Relaxed structures: MgGeN2

Films of MgGeN2 with (100) faces were cut to different thicknesses. Each has the bulk's composition, and bare surfaces. Indices refer to the conventional cell of the ordered crystal (Pna21). The in-plane lattice was held at the bulk's, and all atoms relaxed.

The (100) surface of MgGeN2 (Pna21), 8.3 Å film, relaxed in PBEsol:
24
Lattice="6.6246 0 0 0 5.177 0 0 0 19.6037" pbc="T T F"
N 5.708 0.507 6.496
Mg 5.802 2.498 6.618
N 2.601 0.706 6.854
Ge 2.539 2.453 7.043
Mg 0.773 0.009 7.419
Ge 4.253 0.027 7.396
N 4.072 3.313 7.376
N 0.933 3.112 7.584
N 4.258 0.48 9.29
Ge 0.819 2.558 9.436
Mg 4.165 2.583 9.423
N 0.7 0.702 9.452
N 5.925 3.291 10.152
Ge 5.805 5.147 10.168
Mg 2.459 5.172 10.181
N 2.367 3.068 10.313
N 5.692 0.523 12.019
N 2.552 0.724 12.228
Ge 2.372 2.615 12.208
Mg 5.852 2.598 12.184
Ge 4.085 5.042 12.56
N 4.024 3.294 12.749
Mg 0.823 5.086 12.986
N 0.916 3.095 13.107

The (100) surface of MgGeN2 (Pna21), 13.8 Å film, relaxed in PBEsol:
40
Lattice="6.6246 0 0 0 5.177 0 0 0 25.1052" pbc="T T F"
N 5.721 0.502 6.5
Mg 5.809 2.496 6.613
N 2.597 0.7 6.835
Ge 2.537 2.445 7.027
Ge 4.254 0.028 7.389
N 4.069 3.31 7.365
Mg 0.776 0.008 7.452
N 0.94 3.106 7.601
N 4.25 0.48 9.269
Ge 0.812 2.539 9.439
Mg 4.164 2.584 9.391
N 0.705 0.689 9.485
Mg 2.495 0.005 10.248
N 5.921 3.29 10.155
Ge 5.775 5.16 10.205
N 2.36 3.078 10.342
N 5.67 0.497 12.011
Ge 2.48 2.554 12.149
Mg 5.808 2.593 12.113
N 2.606 0.691 12.224
N 4.018 3.28 12.882
Mg 0.817 0.005 12.993
Ge 4.145 5.142 12.957
N 0.954 3.086 13.094
N 4.265 0.49 14.764
Ge 0.849 2.572 14.9
Mg 4.129 2.593 14.857
N 0.704 0.702 14.95
N 5.919 3.278 15.62
Ge 5.813 5.128 15.666
Mg 2.461 5.173 15.715
N 2.375 3.069 15.836
N 5.685 0.517 17.504
N 2.556 0.721 17.74
Ge 2.37 2.617 17.716
Mg 5.848 2.597 17.654
Ge 4.087 5.034 18.078
N 4.027 3.288 18.27
Mg 0.816 5.084 18.492
N 0.904 3.09 18.605
